Relaxed structures: CaCu2GeSe4

Films of CaCu2GeSe4 with (100) faces were cut to different thicknesses. Each has the bulk's composition, and bare surfaces. Indices refer to the conventional cell of the ordered crystal (I-42m). The in-plane lattice was held at the bulk's, and all atoms relaxed.

CaCu2GeSe4 (I-42m), relaxed in HSE06:
{"group": "I-42m", "cell": {"a": 6.179, "c": 10.196}, "sites": [["Ca", "2a", 0, 0, 0], ["Cu", "4d", 0, 0.5, 0.25], ["Ge", "2b", 0, 0, 0.5], ["Se", "8i", 0.2155, 0.2155, 0.6405]]}

The (100) surface of CaCu2GeSe4 (I-42m), 6.1 Å film, relaxed in HSE06:
16
Lattice="6.1791 0 0 0 10.1978 0 0 0 18.7067" pbc="T T F"
Se 2.016 1.775 6.491
Se 4.163 8.423 6.491
Ge 3.09 0 7.61
Ca 3.09 5.099 7.688
Cu 0.418 2.034 8.237
Cu 5.761 8.164 8.237
Se 4.531 1.251 9.136
Se 1.649 8.947 9.136
Se 1.441 3.848 9.571
Se 4.738 6.35 9.571
Cu 3.507 3.065 10.469
Cu 2.672 7.133 10.469
Ca 0 0 11.019
Ge 0 5.099 11.097
Se 5.105 3.324 12.216
Se 1.074 6.874 12.216

The (100) surface of CaCu2GeSe4 (I-42m), 6.1 Å film, relaxed in PBEsol:
16
Lattice="6.0915 0 0 0 10.1106 0 0 0 18.7067" pbc="T T F"
Se 1.958 1.828 6.52
Se 4.133 8.283 6.52
Ge 3.046 0 7.592
Ca 3.046 5.055 7.668
Cu 0.479 2.046 8.326
Cu 5.612 8.065 8.326
Se 4.52 1.257 9.119
Se 1.572 8.853 9.119
Se 1.474 3.798 9.588
Se 4.618 6.313 9.588
Cu 3.525 3.009 10.381
Cu 2.566 7.101 10.381
Ca 0 0 11.039
Ge 0 5.055 11.115
Se 5.004 3.227 12.186
Se 1.087 6.883 12.186

The (100) surface of CaCu2GeSe4 (I-42m), 6.1 Å film, relaxed in r2SCAN:
16
Lattice="6.1499 0 0 0 10.1367 0 0 0 18.7067" pbc="T T F"
Se 1.962 1.778 6.483
Se 4.188 8.359 6.483
Ge 3.075 0 7.578
Ca 3.075 5.068 7.682
Cu 0.463 2.06 8.289
Cu 5.687 8.077 8.289
Se 4.544 1.264 9.104
Se 1.605 8.873 9.104
Se 1.47 3.804 9.603
Se 4.68 6.333 9.603
Cu 3.538 3.008 10.417
Cu 2.612 7.128 10.417
Ca 0 0 11.024
Ge 0 5.068 11.129
Se 5.037 3.29 12.224
Se 1.113 6.847 12.224

The (100) surface of CaCu2GeSe4 (I-42m), 9.1 Å film, relaxed in HSE06:
24
Lattice="6.1791 0 0 0 10.1978 0 0 0 21.7525" pbc="T T F"
Se 1.907 1.619 6.398
Se 4.272 8.579 6.398
Ge 3.09 0 7.617
Ca 3.09 5.099 7.896
Cu 0.255 1.896 8.013
Cu 5.924 8.302 8.013
Se 4.414 1.405 9.095
Se 1.765 8.793 9.095
Se 1.319 3.674 9.518
Se 4.861 6.523 9.518
Ca 0 0 10.876
Cu 3.09 2.607 10.876
Ge 0 5.099 10.876
Cu 3.09 7.591 10.876
Se 4.861 3.674 12.234
Se 1.319 6.523 12.234
Se 1.765 1.405 12.657
Se 4.414 8.793 12.657
Cu 5.924 1.896 13.739
Cu 0.255 8.302 13.739
Ca 3.09 5.099 13.856
Ge 3.09 0 14.136
Se 4.272 1.619 15.355
Se 1.907 8.579 15.355

The (100) surface of CaCu2GeSe4 (I-42m), 9.1 Å film, relaxed in PBEsol:
24
Lattice="6.0915 0 0 0 10.1106 0 0 0 21.7525" pbc="T T F"
Se 1.792 1.579 6.434
Se 4.3 8.532 6.434
Ge 3.046 0 7.649
Ca 3.046 5.055 7.915
Cu 0.289 1.904 8.14
Cu 5.803 8.206 8.14
Se 4.347 1.445 9.131
Se 1.745 8.665 9.131
Se 1.334 3.596 9.525
Se 4.758 6.515 9.525
Ca 0 0 10.876
Cu 3.046 2.574 10.876
Ge 0 5.055 10.876
Cu 3.046 7.537 10.876
Se 4.758 3.596 12.227
Se 1.334 6.515 12.227
Se 1.745 1.445 12.622
Se 4.347 8.665 12.622
Cu 5.803 1.904 13.612
Cu 0.289 8.206 13.612
Ca 3.046 5.055 13.837
Ge 3.046 0 14.104
Se 4.3 1.579 15.318
Se 1.792 8.532 15.318

The (100) surface of CaCu2GeSe4 (I-42m), 9.1 Å film, relaxed in r2SCAN:
24
Lattice="6.1499 0 0 0 10.1367 0 0 0 21.7525" pbc="T T F"
Se 1.816 1.567 6.406
Se 4.333 8.57 6.406
Ge 3.075 0 7.62
Ca 3.075 5.068 7.873
Cu 0.285 1.926 8.104
Cu 5.865 8.211 8.104
Se 4.39 1.436 9.105
Se 1.76 8.701 9.105
Se 1.341 3.635 9.525
Se 4.809 6.502 9.525
Ca 0 0 10.876
Cu 3.075 2.571 10.876
Ge 0 5.068 10.876
Cu 3.075 7.565 10.876
Se 4.809 3.635 12.228
Se 1.341 6.502 12.228
Se 1.76 1.436 12.647
Se 4.39 8.701 12.647
Cu 5.865 1.926 13.648
Cu 0.285 8.211 13.648
Ca 3.075 5.068 13.879
Ge 3.075 0 14.133
Se 4.333 1.567 15.347
Se 1.816 8.57 15.347

The (100) surface of CaCu2GeSe4 (I-42m), 12.2 Å film, relaxed in HSE06:
32
Lattice="6.1791 0 0 0 10.1978 0 0 0 24.7983" pbc="T T F"
Se 1.982 1.709 6.427
Se 4.197 8.489 6.427
Ge 3.09 0 7.613
Ca 3.09 5.099 7.775
Cu 0.323 1.954 8.064
Cu 5.856 8.244 8.064
Se 4.487 1.32 9.095
Se 1.692 8.877 9.095
Se 1.363 3.752 9.506
Se 4.816 6.446 9.506
Cu 3.155 2.593 10.737
Cu 3.024 7.605 10.737
Ge 0 5.099 10.914
Ca 0 0 11
Se 4.918 3.573 12.196
Se 1.261 6.625 12.196
Se 1.828 1.526 12.603
Se 4.351 8.671 12.603
Ca 3.09 5.099 13.798
Ge 3.09 0 13.884
Cu 0.065 2.506 14.061
Cu 6.114 7.692 14.061
Se 4.453 1.347 15.292
Se 1.726 8.851 15.292
Se 1.397 3.779 15.703
Se 4.782 6.419 15.703
Cu 3.413 3.145 16.734
Cu 2.766 7.053 16.734
Ca 0 0 17.024
Ge 0 5.099 17.186
Se 5.071 3.39 18.371
Se 1.108 6.807 18.371

The (100) surface of CaCu2GeSe4 (I-42m), 12.2 Å film, relaxed in PBEsol:
32
Lattice="6.0915 0 0 0 10.1106 0 0 0 24.7983" pbc="T T F"
Se 1.899 1.721 6.522
Se 4.192 8.39 6.522
Ge 3.046 0 7.684
Ca 3.046 5.055 7.756
Cu 0.367 1.973 8.242
Cu 5.725 8.137 8.242
Se 4.446 1.324 9.181
Se 1.645 8.787 9.181
Se 1.399 3.716 9.53
Se 4.692 6.395 9.53
Cu 3.114 2.571 10.753
Cu 2.978 7.54 10.753
Ge 0 5.055 10.951
Ca 0 0 11.092
Se 4.857 3.457 12.205
Se 1.234 6.654 12.205
Se 1.812 1.598 12.593
Se 4.28 8.512 12.593
Ca 3.046 5.055 13.706
Ge 3.046 0 13.848
Cu 0.068 2.485 14.045
Cu 6.023 7.626 14.045
Se 4.445 1.339 15.269
Se 1.646 8.771 15.269
Se 1.4 3.731 15.618
Se 4.691 6.379 15.618
Cu 3.413 3.082 16.556
Cu 2.679 7.029 16.556
Ca 0 0 17.042
Ge 0 5.055 17.114
Se 4.945 3.334 18.277
Se 1.147 6.776 18.277

The (100) surface of CaCu2GeSe4 (I-42m), 12.2 Å film, relaxed in r2SCAN:
32
Lattice="6.1499 0 0 0 10.1367 0 0 0 24.7983" pbc="T T F"
Se 1.896 1.672 6.443
Se 4.254 8.465 6.443
Ge 3.075 0 7.62
Ca 3.075 5.068 7.749
Cu 0.354 1.993 8.162
Cu 5.796 8.144 8.162
Se 4.467 1.354 9.108
Se 1.683 8.783 9.108
Se 1.394 3.727 9.525
Se 4.756 6.41 9.525
Cu 3.144 2.569 10.754
Cu 3.006 7.568 10.754
Ge 0 5.068 10.935
Ca 0 0 10.997
Se 4.889 3.523 12.211
Se 1.261 6.614 12.211
Se 1.814 1.546 12.587
Se 4.336 8.591 12.587
Ca 3.075 5.068 13.801
Ge 3.075 0 13.863
Cu 0.069 2.5 14.044
Cu 6.081 7.637 14.044
Se 4.469 1.341 15.273
Se 1.681 8.795 15.273
Se 1.392 3.715 15.69
Se 4.757 6.422 15.69
Cu 3.429 3.075 16.636
Cu 2.721 7.061 16.636
Ca 0 0 17.05
Ge 0 5.068 17.178
Se 4.971 3.396 18.356
Se 1.179 6.74 18.356

The (100) surface of CaCu2GeSe4 (I-42m), 15.2 Å film, relaxed in HSE06:
40
Lattice="6.1791 0 0 0 10.1978 0 0 0 27.8441" pbc="T T F"
Se 1.954 1.68 6.373
Se 4.225 8.518 6.373
Ge 3.09 0 7.565
Ca 3.09 5.099 7.815
Cu 0.3 1.936 8.002
Cu 5.879 8.262 8.002
Se 4.458 1.353 9.047
Se 1.721 8.845 9.047
Se 1.334 3.714 9.492
Se 4.845 6.483 9.492
Cu 3.127 2.571 10.746
Cu 3.052 7.627 10.746
Ca 0 0 10.899
Ge 0 5.099 10.889
Se 4.849 3.636 12.176
Se 1.33 6.562 12.176
Se 1.791 1.456 12.58
Se 4.388 8.742 12.58
Ge 3.09 0 13.922
Cu 0 2.504 13.922
Ca 3.09 5.099 13.922
Cu 0 7.693 13.922
Se 4.388 1.456 15.264
Se 1.791 8.742 15.264
Se 1.33 3.636 15.668
Se 4.849 6.562 15.668
Ca 0 0 16.945
Ge 0 5.099 16.955
Cu 3.052 2.571 17.098
Cu 3.127 7.627 17.098
Se 4.845 3.714 18.352
Se 1.334 6.483 18.352
Se 1.721 1.353 18.797
Se 4.458 8.845 18.797
Cu 5.879 1.936 19.843
Cu 0.3 8.262 19.843
Ca 3.09 5.099 20.029
Ge 3.09 0 20.279
Se 4.225 1.68 21.471
Se 1.954 8.518 21.471

The (100) surface of CaCu2GeSe4 (I-42m), 15.2 Å film, relaxed in PBEsol:
40
Lattice="6.0915 0 0 0 10.1106 0 0 0 27.8441" pbc="T T F"
Se 1.84 1.656 6.46
Se 4.251 8.455 6.46
Ge 3.046 0 7.638
Ca 3.046 5.055 7.857
Cu 0.337 1.965 8.181
Cu 5.755 8.145 8.181
Se 4.393 1.4 9.12
Se 1.699 8.71 9.12
Se 1.361 3.658 9.554
Se 4.731 6.453 9.554
Cu 3.081 2.538 10.808
Cu 3.011 7.573 10.808
Ca 0 0 10.924
Ge 0 5.055 10.953
Se 4.764 3.546 12.224
Se 1.328 6.564 12.224
Se 1.747 1.48 12.577
Se 4.344 8.63 12.577
Ge 3.046 0 13.922
Cu 0 2.469 13.922
Ca 3.046 5.055 13.922
Cu 0 7.641 13.922
Se 4.344 1.48 15.267
Se 1.747 8.63 15.267
Se 1.328 3.546 15.62
Se 4.764 6.564 15.62
Ca 0 0 16.92
Ge 0 5.055 16.891
Cu 3.011 2.538 17.036
Cu 3.081 7.573 17.036
Se 4.731 3.658 18.291
Se 1.361 6.453 18.291
Se 1.699 1.4 18.724
Se 4.393 8.71 18.724
Cu 5.755 1.965 19.663
Cu 0.337 8.145 19.663
Ca 3.046 5.055 19.987
Ge 3.046 0 20.206
Se 4.251 1.656 21.385
Se 1.84 8.455 21.385

The (100) surface of CaCu2GeSe4 (I-42m), 15.2 Å film, relaxed in r2SCAN:
40
Lattice="6.1499 0 0 0 10.1367 0 0 0 27.8441" pbc="T T F"
Se 1.853 1.627 6.392
Se 4.296 8.509 6.392
Ge 3.075 0 7.577
Ca 3.075 5.068 7.805
Cu 0.329 1.98 8.109
Cu 5.821 8.157 8.109
Se 4.428 1.401 9.06
Se 1.722 8.736 9.06
Se 1.365 3.685 9.524
Se 4.785 6.452 9.524
Cu 3.111 2.538 10.783
Cu 3.039 7.598 10.783
Ca 0 0 10.878
Ge 0 5.068 10.918
Se 4.82 3.581 12.199
Se 1.329 6.555 12.199
Se 1.767 1.457 12.573
Se 4.383 8.68 12.573
Ge 3.075 0 13.922
Cu 0 2.483 13.922
Ca 3.075 5.068 13.922
Cu 0 7.654 13.922
Se 4.383 1.457 15.271
Se 1.767 8.68 15.271
Se 1.329 3.581 15.645
Se 4.82 6.555 15.645
Ge 0 5.068 16.926
Ca 0 0 16.966
Cu 3.039 2.538 17.061
Cu 3.111 7.598 17.061
Se 4.785 3.685 18.32
Se 1.365 6.452 18.32
Se 1.722 1.401 18.784
Se 4.428 8.736 18.784
Cu 5.821 1.98 19.735
Cu 0.329 8.157 19.735
Ca 3.075 5.068 20.04
Ge 3.075 0 20.268
Se 4.296 1.627 21.452
Se 1.853 8.509 21.452
